AuCu3Sn4 (P-6m2)

The starting structure is that of SnCu (P6_3/mmc), with 1/4 of the Cu replaced by Au in one ordered arrangement.

PBEsol: plane-wave DFT (VASP), gave the structure
PET-OMAD-S: machine-learned potential, relaxed for itself

Computing times, on virtual CPUs of a shared server
Method | k-points | One run
PBEsol (VASP) | 8×8×2 | 3 min on 6 CPUs
PET-OMAD-S | n/a | under 1 s on 1 CPU
One run is the wall time to compute the 16-atom cell from scratch, at fixed geometry with those k-points, plus any analysis of its bands, orbitals and charges, which differs between methods.

The density of states is a broadened average over interpolated bands, and can be 20% or more from the value at the Fermi level itself. The k-mesh alone can make changes of about 3% in the density of states, so its trend here is hardly resolved.

The crystal is hexagonal (P-6m2). Its primitive cell in fractional coordinates:
a, b, c = 4.176, 4.176, 20.465 Å; α, β, γ = 90°, 90°, 120°
Cu 0 0 0.9395
Cu 0 0 0.0605
Cu 0 0 0.1809
Cu 0 0 0.4399
Cu 0 0 0.5601
Cu 0 0 0.8191
Sn 0.3333 0.6667 0
Sn 0.6667 0.3333 0.1204
Sn 0.3333 0.6667 0.2394
Sn 0.6667 0.3333 0.381
Sn 0.3333 0.6667 0.5
Sn 0.6667 0.3333 0.619
Sn 0.3333 0.6667 0.7606
Sn 0.6667 0.3333 0.8796
Au 0 0 0.3102
Au 0 0 0.6898

At 0 K, PET-OMAD-S finds no imaginary vibration in a supercell of 64 atoms.

Formation energy (eV/atom): PBEsol gives −0.113, PET-OMAD-S gives −0.106
Volume per atom (Å³): PBEsol gives 19.32, PET-OMAD-S gives 19.26
Bulk modulus (GPa): PET-OMAD-S gives 85
Density of states within 0.4 eV of E_F (states/eV per atom): PBEsol gives 0.34

It has no band gap in PBEsol.